Computed properties of CuGeBiTe (R3m)

This crystal was derived from CuGeAsTe (R3m) by replacing As by Bi.

How was it computed?
Structure relaxed by r2SCAN in our DFT code. Relaxed separately: the hybrid HSE06 (our DFT code), PBEsol (our DFT code) and the machine-learned potential SevenNet-0.

Computing times, on virtual CPUs of a shared AMD EPYC server
Method | k-points | One run
r2SCAN (our DFT code) | 11×11×11 | 1.9 min on 1 CPU
r2SCAN (VASP) | 11×11×11 | not given
PBEsol (our DFT code) | 11×11×11 | 60 s on 1 CPU
v2-sregTM (VASP) | 11×11×11 | not given
r2SCAN+D3(BJ)-ATM (our DFT code) | 11×11×11 | 55 s on 1 CPU
HSE12s (our DFT code) | 9×9×9 | 70 s on 8 CPUs
HSE06 (our DFT code) | 9×9×9 | 57 s on 8 CPUs
SevenNet-0 | n/a | under 1 s on 1 CPU
One run is the wall time to compute the 4-atom cell from scratch, at fixed geometry with those k-points, plus any analysis of its bands, orbitals and charges, which differs between methods.

HSE06 tends to make a metal's bands too wide and its moments too large, so a GGA is often nearer to measurement. The density of states is a broadened average over interpolated bands, and can be 20% or more from the value at the Fermi level itself.

Where are the atoms?
data_CuGeBiTe
_symmetry_space_group_name_H-M 'R3m'
_symmetry_Int_Tables_number 160
_cell_length_a 4.337
_cell_length_b 4.337
_cell_length_c 21.067
_cell_angle_alpha 90
_cell_angle_beta 90
_cell_angle_gamma 120
loop_
_atom_site_label
_atom_site_fract_x
_atom_site_fract_y
_atom_site_fract_z
Cu1 0 0 0.0124
Ge1 0 0 0.4926
Bi1 0 0 0.883
Te1 0 0 0.3677

What is known of its stability?
At 0 K, r2SCAN finds no imaginary vibration at the zone centre. In r2SCAN it is unstable against its elements.

What does the calculation predict?
Formation energy (eV/atom): r2SCAN gives 0.021, HSE06 gives −0.037, PBEsol gives 0.066, SevenNet-0 gives 0.039
Volume per atom (Å³): r2SCAN gives 28.59, HSE06 gives 28.82, PBEsol gives 27.95, SevenNet-0 gives 29.81
Bulk modulus (GPa): PBEsol gives 53, SevenNet-0 gives 46
Density of states at E_F (states/eV per atom): r2SCAN gives 0.16, HSE06 gives 0.08, PBEsol gives 0.18
Shear modulus (GPa): PBEsol gives 19, SevenNet-0 gives 8
Debye temperature from elasticity (K): PBEsol gives 180, SevenNet-0 gives 121
Highest phonon at Γ (cm⁻¹): r2SCAN gives 224, HSE06 gives 238, PBEsol gives 220, SevenNet-0 gives 186

It has no band gap in r2SCAN. It has none in HSE12s or HSE06 either.